Relaxed structures: MnZn

Biaxial strain was applied to MnZn in the (110) plane. Positive strain is tensile. The atoms and the rest of the lattice relaxed, so that the only stress is the imposed one.

MnZn (Pm-3m), -1% biaxial strain in the (110) plane, spin-polarized, relaxed in PBEsol (VASP):
{"group": "Cmmm", "cell": {"a": 4.117, "b": 4.182, "c": 2.911}, "sites": [["Mn", "2a", 0, 0, 0], ["Zn", "2c", 0, 0.5, 0.5]]}

MnZn (Pm-3m), -1% biaxial strain in the (110) plane, spin-polarized, relaxed in r2SCAN (VASP) (doubtful):
{"group": "Cmmm", "cell": {"a": 4.294, "b": 4.357, "c": 3.036}, "sites": [["Mn", "2a", 0, 0, 0], ["Zn", "2c", 0, 0.5, 0.5]]}

MnZn (Pm-3m), -1% biaxial strain in the (110) plane, spin-polarized, relaxed in WC (SIESTA):
{"group": "Cmmm", "cell": {"a": 4.114, "b": 4.17, "c": 2.909}, "sites": [["Mn", "2a", 0, 0, 0], ["Zn", "2c", 0, 0.5, 0.5]]}

MnZn (Pm-3m), +1% biaxial strain in the (110) plane, spin-polarized, relaxed in PBEsol (VASP):
{"group": "Cmmm", "cell": {"a": 4.135, "b": 4.2, "c": 2.97}, "sites": [["Mn", "2a", 0, 0, 0], ["Zn", "2c", 0, 0.5, 0.5]]}

MnZn (Pm-3m), +1% biaxial strain in the (110) plane, spin-polarized, relaxed in r2SCAN (VASP) (doubtful):
{"group": "Cmmm", "cell": {"a": 4.317, "b": 4.38, "c": 3.097}, "sites": [["Mn", "2a", 0, 0, 0], ["Zn", "2c", 0, 0.5, 0.5]]}

MnZn (Pm-3m), +1% biaxial strain in the (110) plane, spin-polarized, relaxed in WC (SIESTA):
{"group": "Cmmm", "cell": {"a": 4.135, "b": 4.197, "c": 2.968}, "sites": [["Mn", "2a", 0, 0, 0], ["Zn", "2c", 0, 0.5, 0.5]]}

MnZn (Pm-3m), +2% biaxial strain in the (110) plane, spin-polarized, relaxed in PBEsol (VASP):
{"group": "Cmmm", "cell": {"a": 4.112, "b": 4.242, "c": 2.999}, "sites": [["Mn", "2a", 0, 0, 0], ["Zn", "2c", 0, 0.5, 0.5]]}

MnZn (Pm-3m), +2% biaxial strain in the (110) plane, spin-polarized, relaxed in r2SCAN (VASP) (doubtful):
{"group": "Cmmm", "cell": {"a": 4.294, "b": 4.424, "c": 3.128}, "sites": [["Mn", "2a", 0, 0, 0], ["Zn", "2c", 0, 0.5, 0.5]]}

MnZn (Pm-3m), +2% biaxial strain in the (110) plane, spin-polarized, relaxed in WC (SIESTA):
{"group": "Cmmm", "cell": {"a": 4.115, "b": 4.239, "c": 2.997}, "sites": [["Mn", "2a", 0, 0, 0], ["Zn", "2c", 0, 0.5, 0.5]]}

MnZn (Pm-3m), +2% biaxial strain in the (110) plane, other dimensions held, spin-polarized, relaxed in PBEsol (VASP):
{"group": "Cmmm", "cell": {"a": 4.158, "b": 4.242, "c": 2.999}, "sites": [["Mn", "2a", 0, 0, 0], ["Zn", "2c", 0, 0.5, 0.5]]}

MnZn (Pm-3m), +2% biaxial strain in the (110) plane, other dimensions held, spin-polarized, relaxed in r2SCAN (VASP) (doubtful):
{"group": "Cmmm", "cell": {"a": 4.337, "b": 4.424, "c": 3.128}, "sites": [["Mn", "2a", 0, 0, 0], ["Zn", "2c", 0, 0.5, 0.5]]}

MnZn (Pm-3m), +2% biaxial strain in the (110) plane, other dimensions held, spin-polarized, relaxed in WC (SIESTA):
{"group": "Cmmm", "cell": {"a": 4.156, "b": 4.239, "c": 2.997}, "sites": [["Mn", "2a", 0, 0, 0], ["Zn", "2c", 0, 0.5, 0.5]]}
